Relaxed structures from a DFT study of interstitial W in HfS2 (P-3m1)

They can include metastable forms and reference structures, such as a clean host or a free molecule. Learned potentials proposed many of the starting structures, and made any amorphous part.

A periodic cell (Hf18S36W, charge +4, atomic moments summing to 1.8 μB), relaxed in r2SCAN+rVV10:
55
Lattice="10.8913 0 0 5.4457 9.4321 0 0 0 11.7602" pbc="T T T"
Hf 3.688 0.036 0.028
Hf 7.209 0.031 0.023
Hf 1.874 3.173 0.035
Hf 9.015 3.17 0.031
Hf 3.63 6.229 0.034
Hf 7.255 6.227 0.032
Hf 10.888 6.285 0.053
Hf 5.446 3.143 0.179
S 10.884 1.966 1.482
S 3.6 2.075 1.531
S 7.297 2.07 1.525
S 9.061 5.231 1.481
S 12.714 5.234 1.485
S 5.445 5.283 1.527
S 7.146 8.444 1.473
S 10.892 8.394 1.479
S 14.625 8.447 1.462
W 0.002 0.002 2.937
S 10.896 4.153 4.346
S 9.044 7.365 4.349
S 12.742 7.36 4.342
S 1.715 0.989 4.412
S 5.45 1.043 4.394
S 9.194 0.992 4.4
S 3.627 4.202 4.388
S 7.28 4.205 4.392
S 5.457 7.47 4.391
Hf 10.896 6.292 5.694
Hf 5.454 3.153 5.821
Hf 9.085 3.209 5.841
Hf 12.712 3.207 5.839
Hf 7.324 6.264 5.842
Hf 14.468 6.263 5.839
Hf 12.653 9.399 5.845
Hf 9.132 9.406 5.85
Hf 0.011 0.013 6.207
S 3.606 2.087 7.225
S 7.297 2.077 7.221
S 5.446 5.289 7.216
S 9.124 5.268 7.244
S 12.672 5.272 7.239
S 10.902 8.339 7.247
S 10.901 2.18 7.342
S 7.331 8.351 7.341
S 14.466 8.351 7.324
S 1.875 1.085 10.31
S 9.01 1.084 10.291
S 5.44 7.255 10.29
S 5.439 1.097 10.387
S 10.894 4.147 10.419
S 3.67 4.164 10.396
S 7.217 4.169 10.389
S 9.043 7.358 10.412
S 12.735 7.35 10.409
Hf 5.439 9.422 11.427

A periodic cell (Hf18S36W, charge +2, atomic moments summing to 1.7 μB), relaxed in r2SCAN+rVV10:
55
Lattice="10.8913 0 0 5.4457 9.4321 0 0 0 11.7602" pbc="T T T"
Hf 3.652 0.015 0.035
Hf 7.231 0.018 0.038
Hf 1.845 3.146 0.03
Hf 9.027 3.147 0.032
Hf 3.634 6.248 0.045
Hf 7.247 6.239 0.035
Hf 5.435 3.134 0.145
Hf 10.888 6.28 0.09
S 3.601 2.074 1.518
S 7.28 2.072 1.521
S 10.889 2.06 1.531
S 9.05 5.219 1.486
S 12.711 5.224 1.488
S 5.441 5.259 1.523
S 7.23 8.397 1.532
S 10.885 8.387 1.488
S 14.536 8.391 1.536
W 16.324 9.423 2.933
S 1.776 1.024 4.328
S 9.081 1.016 4.334
S 10.873 4.154 4.343
S 9.032 7.344 4.346
S 12.711 7.339 4.347
S 5.422 7.356 4.336
S 5.427 1.027 4.378
S 3.599 4.191 4.375
S 7.261 4.194 4.384
Hf 10.878 6.279 5.72
Hf 5.42 3.134 5.775
Hf 9.069 3.173 5.831
Hf 12.679 3.165 5.821
Hf 7.286 6.268 5.835
Hf 14.467 6.267 5.836
Hf 9.079 9.399 5.828
Hf 12.66 9.398 5.831
Hf 16.315 9.421 5.926
S 3.593 2.079 7.214
S 7.26 2.077 7.211
S 9.089 5.246 7.239
S 12.653 5.243 7.23
S 5.426 5.253 7.212
S 10.87 8.338 7.23
S 10.877 2.113 7.274
S 7.265 8.363 7.277
S 14.485 8.363 7.28
S 1.829 1.051 10.345
S 5.44 1.075 10.395
S 9.047 1.053 10.35
S 3.658 4.169 10.396
S 7.223 4.168 10.387
S 10.885 4.161 10.414
S 5.44 7.302 10.355
S 9.05 7.339 10.413
S 12.716 7.335 10.415
Hf 5.444 9.427 11.701

A periodic cell (Hf18S36W), relaxed in r2SCAN+rVV10:
55
Lattice="10.8913 0 0 5.4457 9.4321 0 0 0 11.7602" pbc="T T T"
Hf 0.014 0.014 0.087
Hf 3.638 0.024 0.069
Hf 7.263 0.026 0.066
Hf 1.842 3.134 0.068
Hf 5.452 3.148 0.109
Hf 9.066 3.139 0.06
Hf 3.655 6.272 0.066
Hf 7.253 6.274 0.064
Hf 10.906 6.295 0.085
S 3.626 2.088 1.522
S 7.275 2.086 1.521
S 9.077 5.235 1.485
S 12.715 5.236 1.495
S 5.449 5.251 1.525
S 10.896 8.388 1.497
S 10.885 2.123 1.597
S 7.276 8.364 1.593
S 14.518 8.371 1.595
W 0.003 0.003 2.941
S 1.83 1.066 4.28
S 9.064 1.073 4.286
S 10.892 4.188 4.348
S 5.459 7.315 4.285
S 9.068 7.348 4.349
S 5.438 1.055 4.372
S 3.629 4.192 4.373
S 7.262 4.199 4.384
S 12.712 7.345 4.356
Hf 10.888 -0.001 5.788
Hf 5.436 3.143 5.788
Hf 9.085 3.167 5.81
Hf 12.689 3.167 5.804
Hf 7.282 6.292 5.813
Hf 10.881 6.285 5.77
Hf 14.499 6.288 5.805
Hf 9.084 9.407 5.806
Hf 12.689 9.417 5.803
S 3.604 2.084 7.214
S 7.28 2.089 7.213
S 10.891 2.101 7.226
S 12.689 5.246 7.235
S 5.446 5.267 7.216
S 9.095 5.251 7.242
S 7.26 8.389 7.229
S 10.887 8.372 7.234
S 14.516 8.387 7.214
S 1.821 1.049 10.4
S 9.086 1.043 10.4
S 5.451 1.06 10.404
S 3.647 4.187 10.4
S 7.245 4.183 10.401
S 10.903 4.169 10.419
S 5.451 7.347 10.408
S 9.061 7.351 10.422
S 12.736 7.35 10.417

A periodic cell (Hf18S36W, charge +6), relaxed in r2SCAN+rVV10:
55
Lattice="10.8913 0 0 5.4457 9.4321 0 0 0 11.7602" pbc="T T T"
Hf 3.711 0.039 0.025
Hf 7.193 0.034 0.019
Hf 1.894 3.195 0.014
Hf 9.002 3.189 0.021
Hf 3.628 6.215 0.035
Hf 7.265 6.214 0.033
Hf 10.89 6.287 0.035
Hf 5.449 3.145 0.236
S 3.578 2.068 1.542
S 7.315 2.062 1.537
S 9.068 5.233 1.482
S 12.714 5.234 1.479
S 5.444 5.301 1.542
S 10.896 8.395 1.478
S 7.135 8.451 1.534
S 14.635 8.451 1.544
S 10.893 1.959 1.551
W 10.876 0.017 2.937
S 1.712 0.974 4.332
S 9.201 0.988 4.329
S 10.891 4.134 4.334
S 9.028 7.372 4.334
S 12.758 7.374 4.334
S 5.455 7.481 4.329
S 5.452 1.041 4.398
S 3.629 4.199 4.389
S 7.276 4.197 4.391
Hf 10.891 6.291 5.639
Hf 5.452 3.15 5.839
Hf 12.715 3.223 5.834
Hf 7.333 6.248 5.843
Hf 14.45 6.241 5.847
Hf 9.145 9.403 5.849
Hf 9.075 3.232 5.855
Hf 12.621 9.392 5.865
Hf 5.448 9.426 6.185
S 3.586 2.076 7.218
S 7.309 2.072 7.225
S 5.446 5.301 7.215
S 9.134 5.278 7.238
S 12.651 5.274 7.229
S 10.893 8.317 7.244
S 10.9 2.16 7.304
S 7.32 8.354 7.313
S 14.473 8.353 7.31
S 1.871 1.082 10.319
S 9.027 1.078 10.326
S 5.443 7.272 10.323
S 5.444 1.116 10.396
S 10.893 4.136 10.416
S 3.694 4.161 10.4
S 7.205 4.164 10.399
S 9.031 7.366 10.414
S 12.754 7.36 10.413
Hf 0.014 0 11.447

A periodic cell (Hf18S36W, charge +1, atomic moments summing to 1 μB), relaxed in r2SCAN+rVV10:
55
Lattice="10.8913 0 0 5.4457 9.4321 0 0 0 11.7602" pbc="T T T"
Hf 3.638 0.018 0.038
Hf 7.236 0.01 0.034
Hf 1.833 3.132 0.031
Hf 9.04 3.137 0.042
Hf 7.241 6.246 0.036
Hf 3.637 6.254 0.041
Hf 5.426 3.131 0.113
Hf 10.897 6.285 0.071
S 3.609 2.078 1.506
S 7.274 2.069 1.505
S 9.055 5.222 1.477
S 12.709 5.222 1.475
S 5.44 5.252 1.51
S 7.251 8.404 1.544
S 10.884 8.38 1.477
S 14.527 8.382 1.532
S 10.915 2.072 1.551
W 16.325 9.423 2.933
S 1.786 1.034 4.333
S 9.062 1.009 4.323
S 5.397 7.342 4.316
S 5.426 1.032 4.39
S 3.604 4.192 4.391
S 7.257 4.194 4.389
S 10.872 4.162 4.357
S 9.039 7.345 4.359
S 12.701 7.337 4.359
Hf 5.416 3.129 5.795
Hf 9.07 3.168 5.83
Hf 12.675 3.16 5.826
Hf 7.274 6.28 5.823
Hf 10.884 6.284 5.752
Hf 14.478 6.283 5.835
Hf 9.074 9.4 5.832
Hf 12.673 9.396 5.829
Hf 16.311 9.407 5.885
S 3.587 2.076 7.229
S 7.262 2.073 7.214
S 9.068 5.239 7.245
S 12.661 5.24 7.242
S 5.427 5.253 7.217
S 10.87 8.344 7.243
S 10.874 2.089 7.258
S 7.253 8.372 7.266
S 14.486 8.371 7.277
S 1.829 1.045 10.347
S 9.059 1.041 10.365
S 5.44 1.07 10.384
S 3.649 4.175 10.383
S 7.243 4.174 10.382
S 10.887 4.163 10.407
S 5.437 7.326 10.369
S 9.05 7.34 10.412
S 12.726 7.335 10.396
Hf 0.005 0.007 11.741

A periodic cell (Hf18S36W, charge +3, atomic moments summing to 2.5 μB), relaxed in r2SCAN+rVV10:
55
Lattice="10.8913 0 0 5.4457 9.4321 0 0 0 11.7602" pbc="T T T"
Hf 3.68 0.031 0.026
Hf 7.231 0.025 0.025
Hf 1.869 3.17 0.028
Hf 9.032 3.165 0.03
Hf 3.635 6.249 0.036
Hf 7.26 6.242 0.031
Hf 10.899 6.29 0.07
Hf 5.447 3.145 0.156
S 10.899 2.012 1.48
S 3.606 2.079 1.518
S 7.296 2.075 1.516
S 9.066 5.232 1.481
S 12.721 5.235 1.486
S 5.449 5.278 1.519
S 7.192 8.433 1.479
S 10.897 8.398 1.481
S 14.595 8.427 1.489
W 0.002 0.002 2.937
S 1.746 1.009 4.385
S 5.444 1.038 4.392
S 9.149 1.003 4.394
S 3.619 4.201 4.387
S 7.276 4.202 4.392
S 10.893 4.158 4.354
S 5.442 7.424 4.394
S 9.045 7.361 4.358
S 12.735 7.356 4.355
Hf 10.895 6.291 5.717
Hf 5.441 3.147 5.803
Hf 9.082 3.193 5.842
Hf 12.705 3.187 5.837
Hf 7.308 6.27 5.843
Hf 14.473 6.266 5.846
Hf 9.11 9.412 5.849
Hf 12.661 9.404 5.846
Hf 10.886 0 6.113
S 3.609 2.09 7.23
S 7.28 2.082 7.223
S 5.442 5.271 7.222
S 9.112 5.261 7.246
S 12.668 5.259 7.243
S 10.889 8.344 7.247
S 10.897 2.158 7.324
S 7.311 8.359 7.326
S 14.473 8.356 7.326
S 1.867 1.08 10.309
S 9.029 1.076 10.306
S 5.444 7.278 10.31
S 5.452 1.092 10.387
S 3.674 4.177 10.391
S 7.23 4.175 10.387
S 10.899 4.165 10.412
S 12.732 7.348 10.404
S 9.061 7.354 10.409
Hf 0.009 0.003 11.521

A periodic cell (Hf18S36W, charge +5, atomic moments summing to 0.9 μB), relaxed in r2SCAN+rVV10:
55
Lattice="10.8913 0 0 5.4457 9.4321 0 0 0 11.7602" pbc="T T T"
Hf 3.701 0.034 0.029
Hf 7.202 0.027 0.028
Hf 1.892 3.187 0.017
Hf 9 3.179 0.017
Hf 3.629 6.226 0.039
Hf 7.26 6.219 0.037
Hf 10.888 6.285 0.044
Hf 5.445 3.143 0.205
S 10.89 1.937 1.535
S 3.586 2.076 1.535
S 7.307 2.071 1.53
S 9.065 5.224 1.481
S 12.714 5.228 1.481
S 5.444 5.29 1.537
S 7.153 8.445 1.49
S 10.895 8.39 1.483
S 14.624 8.449 1.499
W 0.002 0.002 2.937
S 10.898 4.147 4.335
S 9.033 7.365 4.344
S 12.755 7.36 4.338
S 5.451 7.499 4.339
S 1.717 0.987 4.374
S 5.448 1.047 4.39
S 9.188 0.991 4.383
S 3.626 4.208 4.392
S 7.276 4.21 4.393
Hf 10.897 6.293 5.668
Hf 5.451 3.151 5.83
Hf 9.082 3.217 5.836
Hf 12.711 3.21 5.834
Hf 9.14 9.41 5.846
Hf 12.641 9.4 5.844
Hf 14.449 6.249 5.857
Hf 7.34 6.256 5.856
Hf 10.891 0.035 6.196
S 3.596 2.084 7.222
S 7.304 2.076 7.218
S 5.446 5.298 7.214
S 9.13 5.272 7.243
S 12.659 5.273 7.239
S 10.896 8.332 7.237
S 10.9 2.187 7.336
S 7.319 8.363 7.315
S 14.475 8.357 7.311
S 1.867 1.079 10.323
S 9.022 1.073 10.318
S 5.441 7.248 10.298
S 5.445 1.104 10.397
S 10.894 4.138 10.421
S 3.683 4.163 10.394
S 7.211 4.164 10.39
S 9.037 7.36 10.414
S 12.744 7.353 10.413
Hf 5.45 9.401 11.437

A periodic cell (Hf36S72W, charge +1, atomic moments summing to 1.1 μB), relaxed in r2SCAN+rVV10:
109
Lattice="10.8913 -6.2881 -5.8801 0 12.5762 -5.8801 10.8913 6.2881 5.8801" pbc="T T T"
W 10.891 6.287 -8.82
S 7.256 4.189 -7.362
S 10.892 4.214 -7.408
S 14.527 4.19 -7.363
S 9.093 7.323 -7.41
S 12.69 7.324 -7.411
S 10.891 10.484 -7.363
S 10.89 -2.145 -7.252
S 9.07 1.033 -7.323
S 12.711 1.033 -7.324
S 5.429 7.342 -7.323
S 16.352 7.342 -7.324
S 7.25 10.494 -7.324
S 14.532 10.494 -7.324
S 3.586 10.508 -7.249
S 18.197 10.509 -7.249
Hf 10.891 -0.001 -5.88
Hf 9.027 3.129 -5.904
Hf 12.759 3.128 -5.904
Hf 14.557 6.25 -5.907
Hf 7.226 6.251 -5.907
Hf 5.445 9.431 -5.88
Hf 16.337 9.431 -5.88
Hf 9.088 9.484 -5.903
Hf 12.694 9.483 -5.903
Hf 10.892 6.286 -5.844
S 7.253 2.111 -4.468
S 10.893 2.143 -4.509
S 14.531 2.111 -4.468
S 5.459 5.22 -4.468
S 9.068 5.23 -4.473
S 12.715 5.229 -4.472
S 16.324 5.219 -4.469
S 7.305 8.355 -4.511
S 10.891 8.392 -4.474
S 14.478 8.354 -4.511
S 9.098 11.522 -4.469
S 12.685 11.522 -4.469
S 10.891 -4.215 -4.352
S 9.071 -1.035 -4.437
S 12.712 -1.035 -4.437
S 3.641 8.369 -4.436
S 18.142 8.369 -4.436
S 5.462 11.521 -4.436
S 16.322 11.521 -4.437
S 1.798 11.54 -4.349
S 19.984 11.539 -4.348
S 9.062 1.062 -1.454
S 12.721 1.063 -1.454
S 5.45 7.318 -1.453
S 16.332 7.317 -1.452
S 7.279 10.487 -1.454
S 14.503 10.486 -1.453
S 1.823 1.056 -1.407
S 5.432 1.067 -1.412
S 16.35 1.067 -1.412
S 19.959 1.057 -1.408
S 3.639 4.175 -1.412
S 7.252 4.188 -1.429
S 10.892 4.196 -1.44
S 14.531 4.188 -1.428
S 18.144 4.174 -1.412
S 9.078 7.337 -1.44
S 12.705 7.336 -1.439
S 10.891 10.492 -1.427
S 9.097 13.629 -1.411
S 12.685 13.629 -1.411
S 10.892 16.76 -1.406
Hf 3.666 0.036 0.027
Hf 7.264 0.009 0
Hf 10.892 0.034 -0.047
Hf 14.519 0.008 0
Hf 18.117 0.038 0.027
Hf 1.865 3.157 0.024
Hf 5.474 3.158 0.045
Hf 9.082 3.153 -0.002
Hf 12.702 3.153 -0.001
Hf 16.308 3.158 0.046
Hf 19.916 3.157 0.024
Hf 3.641 6.287 -0.001
Hf 7.273 6.287 -0.001
Hf 10.891 6.287 -0.001
Hf 14.509 6.286 0.001
Hf 18.142 6.286 0.001
Hf 5.475 9.416 -0.046
Hf 9.082 9.421 0.001
Hf 12.7 9.421 0.002
Hf 16.308 9.415 -0.045
Hf 10.89 12.542 0.048
Hf 7.264 12.567 -0.001
Hf 14.518 12.566 0
Hf 9.089 15.667 0.023
Hf 12.694 15.667 0.024
S 10.891 2.083 1.427
S 9.078 5.238 1.439
S 12.703 5.238 1.44
S 7.252 8.386 1.428
S 10.89 8.378 1.44
S 14.53 8.385 1.428
S 3.635 2.097 1.482
S 7.28 2.088 1.453
S 14.503 2.087 1.454
S 18.148 2.097 1.484
S 5.451 5.256 1.452
S 16.332 5.255 1.454
S 9.061 11.512 1.454
S 12.72 11.512 1.454
S 10.892 14.667 1.484
Hf 10.891 6.289 5.845

A periodic cell (Hf36S72W, charge +4, atomic moments summing to 1.8 μB), relaxed in r2SCAN+rVV10:
109
Lattice="10.8913 -6.2881 -5.8801 0 12.5762 -5.8801 10.8913 6.2881 5.8801" pbc="T T T"
W 10.892 6.288 -8.82
S 7.271 4.197 -7.364
S 9.075 1.042 -7.323
S 12.715 1.041 -7.316
S 14.517 4.191 -7.346
S 10.891 4.317 -7.345
S 5.44 7.337 -7.323
S 9.185 7.273 -7.343
S 12.598 7.274 -7.342
S 16.341 7.336 -7.32
S 7.26 10.491 -7.316
S 10.889 10.477 -7.347
S 14.523 10.484 -7.32
S 10.898 -2.152 -7.249
S 3.584 10.514 -7.247
S 18.202 10.508 -7.249
Hf 10.892 0 -5.88
Hf 8.998 3.1 -5.894
Hf 12.779 3.1 -5.888
Hf 7.184 6.241 -5.894
Hf 14.598 6.245 -5.889
Hf 5.446 9.432 -5.88
Hf 16.337 9.432 -5.881
Hf 9.075 9.519 -5.888
Hf 12.707 9.521 -5.89
Hf 10.891 6.286 -5.558
S 7.242 2.108 -4.468
S 14.537 2.109 -4.459
S 10.885 2.151 -4.511
S 5.445 5.218 -4.468
S 16.337 5.221 -4.459
S 7.307 8.351 -4.513
S 14.474 8.357 -4.512
S 9.095 11.536 -4.458
S 12.69 11.537 -4.459
S 10.892 -4.316 -4.415
S 9.069 -1.041 -4.445
S 12.709 -1.042 -4.437
S 9.02 5.208 -4.417
S 12.761 5.209 -4.413
S 3.632 8.374 -4.445
S 10.891 8.445 -4.415
S 18.151 8.381 -4.441
S 5.452 11.527 -4.438
S 16.333 11.529 -4.441
S 1.708 11.592 -4.416
S 20.076 11.591 -4.417
S 1.872 1.081 -1.463
S 12.719 1.062 -1.455
S 19.915 1.079 -1.467
S 12.698 7.331 -1.452
S 16.328 7.318 -1.466
S 7.28 10.484 -1.455
S 14.501 10.481 -1.466
S 10.892 16.708 -1.465
S 5.446 1.07 -1.414
S 9.064 1.069 -1.448
S 16.338 1.067 -1.421
S 3.649 4.181 -1.413
S 7.244 4.183 -1.414
S 10.89 4.194 -1.439
S 14.531 4.186 -1.43
S 18.137 4.179 -1.422
S 5.458 7.315 -1.449
S 9.078 7.334 -1.439
S 10.89 10.491 -1.429
S 9.093 13.616 -1.422
S 12.688 13.617 -1.422
Hf 16.303 9.413 -0.071
Hf 3.709 0.048 0.014
Hf 7.276 0.03 0.007
Hf 10.892 0.049 -0.049
Hf 14.508 0.025 0
Hf 18.077 0.044 0.009
Hf 1.894 3.188 0.014
Hf 9.087 3.168 0.008
Hf 12.697 3.163 -0.001
Hf 16.295 3.168 0.049
Hf 19.895 3.188 0.009
Hf 3.664 6.286 0.006
Hf 7.287 6.286 0.008
Hf 10.892 6.288 0
Hf 14.496 6.291 -0.008
Hf 18.12 6.29 -0.007
Hf 5.489 9.408 -0.049
Hf 9.087 9.414 0
Hf 12.697 9.408 -0.008
Hf 10.891 12.529 0.049
Hf 14.507 12.547 -0.007
Hf 7.276 12.551 0
Hf 9.077 15.632 0.01
Hf 12.708 15.634 0.009
Hf 5.48 3.163 0.07
S 10.894 2.086 1.429
S 12.706 5.243 1.439
S 16.326 5.262 1.448
S 7.253 8.391 1.43
S 10.893 8.382 1.439
S 14.54 8.394 1.413
S 12.719 11.508 1.448
S 3.621 2.092 1.483
S 7.282 2.096 1.465
S 14.504 2.093 1.455
S 18.157 2.097 1.466
S 9.086 5.246 1.451
S 5.456 5.258 1.465
S 9.065 11.515 1.455
S 10.894 14.675 1.468
Hf 10.893 6.29 5.558

A periodic cell (Hf36S72W, charge +2, atomic moments summing to 1.7 μB), relaxed in r2SCAN+rVV10:
109
Lattice="10.8913 -6.2881 -5.8801 0 12.5762 -5.8801 10.8913 6.2881 5.8801" pbc="T T T"
W 10.891 6.289 -8.82
S 7.259 4.19 -7.359
S 10.889 4.217 -7.407
S 14.521 4.192 -7.365
S 9.097 7.323 -7.408
S 12.684 7.325 -7.408
S 10.892 10.482 -7.36
S 10.889 -2.147 -7.25
S 9.068 1.032 -7.318
S 12.71 1.033 -7.322
S 5.428 7.34 -7.321
S 16.353 7.343 -7.324
S 3.586 10.507 -7.251
S 7.251 10.494 -7.32
S 14.532 10.496 -7.319
S 18.194 10.509 -7.25
Hf 10.891 0 -5.88
Hf 9.025 3.129 -5.9
Hf 12.757 3.129 -5.904
Hf 7.223 6.252 -5.904
Hf 14.559 6.253 -5.908
Hf 5.445 9.433 -5.88
Hf 16.337 9.433 -5.88
Hf 9.089 9.482 -5.902
Hf 12.694 9.483 -5.902
Hf 10.892 6.287 -5.837
S 7.252 2.116 -4.467
S 10.893 2.147 -4.51
S 14.533 2.116 -4.477
S 5.457 5.224 -4.47
S 9.066 5.234 -4.47
S 12.719 5.233 -4.473
S 16.325 5.221 -4.478
S 7.303 8.358 -4.509
S 10.893 8.395 -4.47
S 14.479 8.356 -4.51
S 9.096 11.524 -4.469
S 12.684 11.524 -4.466
S 10.892 -4.216 -4.352
S 9.071 -1.032 -4.437
S 12.714 -1.031 -4.441
S 3.64 8.371 -4.439
S 18.141 8.369 -4.441
S 1.793 11.542 -4.351
S 5.461 11.525 -4.438
S 16.321 11.523 -4.435
S 19.989 11.54 -4.351
S 9.065 1.062 -1.45
S 5.451 7.317 -1.458
S 7.281 10.486 -1.459
S 14.503 10.483 -1.451
S 1.824 1.055 -1.409
S 5.433 1.065 -1.409
S 12.72 1.062 -1.447
S 16.348 1.068 -1.402
S 19.954 1.056 -1.407
S 3.638 4.172 -1.413
S 7.25 4.184 -1.426
S 10.893 4.195 -1.436
S 14.532 4.187 -1.416
S 18.14 4.173 -1.403
S 9.08 7.335 -1.441
S 12.705 7.334 -1.436
S 16.331 7.318 -1.448
S 10.893 10.493 -1.426
S 9.098 13.63 -1.413
S 12.685 13.629 -1.411
S 10.89 16.759 -1.408
Hf 5.475 9.416 -0.06
Hf 3.667 0.037 0.025
Hf 7.266 0.011 0.001
Hf 10.891 0.032 -0.045
Hf 14.516 0.009 0.006
Hf 18.114 0.036 0.028
Hf 1.865 3.16 0.021
Hf 5.473 3.16 0.047
Hf 9.083 3.157 0
Hf 12.698 3.156 0.006
Hf 19.916 3.16 0.025
Hf 3.642 6.288 -0.004
Hf 7.274 6.287 -0.005
Hf 10.89 6.288 0
Hf 14.507 6.29 0.006
Hf 18.14 6.288 0.005
Hf 9.083 9.422 -0.005
Hf 12.698 9.42 0.001
Hf 16.308 9.417 -0.046
Hf 10.891 12.545 0.047
Hf 7.266 12.567 -0.005
Hf 14.515 12.566 -0.001
Hf 9.087 15.67 0.022
Hf 12.693 15.67 0.023
Hf 16.307 3.16 0.06
S 10.888 2.084 1.427
S 9.076 5.243 1.437
S 12.701 5.243 1.442
S 5.451 5.259 1.449
S 7.25 8.39 1.417
S 10.888 8.382 1.437
S 14.53 8.393 1.427
S 9.062 11.515 1.448
S 3.631 2.099 1.48
S 7.278 2.094 1.452
S 14.501 2.091 1.459
S 18.152 2.097 1.486
S 16.33 5.26 1.459
S 12.717 11.514 1.451
S 10.889 14.672 1.48
Hf 10.89 6.291 5.838

A periodic cell (Hf36S72W), relaxed in r2SCAN+rVV10:
109
Lattice="10.8913 -6.2881 -5.8801 0 12.5762 -5.8801 10.8913 6.2881 5.8801" pbc="T T T"
Hf 10.894 6.29 -11.652
W 10.893 6.289 -8.816
S 10.893 4.165 -7.486
S 9.053 7.35 -7.484
S 12.732 7.35 -7.484
S 7.252 4.187 -7.386
S 14.534 4.187 -7.386
S 10.893 10.494 -7.384
S 9.074 1.011 -7.334
S 12.712 1.011 -7.335
S 5.412 7.352 -7.333
S 16.374 7.352 -7.334
S 7.231 10.505 -7.333
S 14.555 10.505 -7.333
S 10.893 -2.155 -7.225
S 3.58 10.511 -7.226
S 18.205 10.511 -7.226
Hf 10.893 6.288 -5.981
Hf 7.263 0.001 -5.877
Hf 10.893 0.001 -5.877
Hf 14.523 0.001 -5.876
Hf 9.051 3.146 -5.95
Hf 12.735 3.146 -5.95
Hf 3.631 6.289 -5.878
Hf 7.25 6.264 -5.949
Hf 14.536 6.264 -5.949
Hf 5.447 9.433 -5.878
Hf 16.339 9.433 -5.878
Hf 9.092 9.455 -5.949
Hf 12.694 9.455 -5.949
Hf 7.263 12.577 -5.876
Hf 14.522 12.577 -5.876
Hf 9.05 -3.144 -5.803
Hf 12.735 -3.145 -5.803
Hf 1.802 9.411 -5.804
Hf 19.983 9.411 -5.804
Hf 3.644 12.603 -5.804
Hf 18.141 12.602 -5.804
S 7.267 2.126 -4.485
S 14.519 2.127 -4.485
S 10.893 2.156 -4.528
S 5.474 5.231 -4.485
S 9.082 5.244 -4.539
S 12.703 5.244 -4.539
S 16.312 5.231 -4.485
S 7.313 8.355 -4.528
S 10.893 8.379 -4.54
S 14.473 8.356 -4.528
S 9.1 11.51 -4.484
S 12.685 11.51 -4.483
S 9.074 -1.008 -4.419
S 12.711 -1.009 -4.419
S 3.664 8.362 -4.421
S 18.122 8.362 -4.421
S 5.482 11.514 -4.42
S 16.303 11.513 -4.42
S 10.892 -4.164 -4.267
S 1.841 11.516 -4.268
S 19.945 11.517 -4.269
S 5.42 1.059 -1.388
S 9.064 1.064 -1.448
S 12.722 1.064 -1.448
S 16.365 1.059 -1.388
S 3.627 4.164 -1.388
S 7.25 4.185 -1.418
S 10.893 4.196 -1.434
S 14.536 4.184 -1.419
S 18.159 4.164 -1.389
S 5.453 7.316 -1.449
S 9.08 7.335 -1.434
S 12.706 7.335 -1.434
S 16.332 7.316 -1.449
S 7.284 10.486 -1.449
S 10.893 10.496 -1.419
S 14.502 10.485 -1.45
S 9.1 13.644 -1.39
S 12.685 13.644 -1.39
S 1.812 1.047 -1.335
S 19.974 1.046 -1.334
S 10.893 16.775 -1.333
Hf 10.893 0.013 -0.044
Hf 9.08 3.147 0.004
Hf 12.706 3.147 0.003
Hf 7.266 6.289 0.003
Hf 10.893 6.289 0.002
Hf 14.52 6.289 0.003
Hf 5.46 9.426 -0.045
Hf 9.08 9.431 0.003
Hf 12.706 9.431 0.002
Hf 16.326 9.426 -0.045
Hf 7.263 12.577 0.003
Hf 5.459 3.152 0.052
Hf 16.326 3.152 0.051
Hf 10.893 12.565 0.05
S 10.893 2.082 1.425
S 9.081 5.243 1.44
S 12.705 5.243 1.44
S 7.25 8.393 1.425
S 10.893 8.382 1.44
S 14.536 8.393 1.424
S 3.643 2.103 1.513
S 7.284 2.093 1.456
S 14.502 2.093 1.456
S 18.143 2.103 1.513
S 5.453 5.262 1.456
S 16.332 5.262 1.456
S 9.064 11.514 1.455
S 12.722 11.514 1.455
S 10.892 14.66 1.511
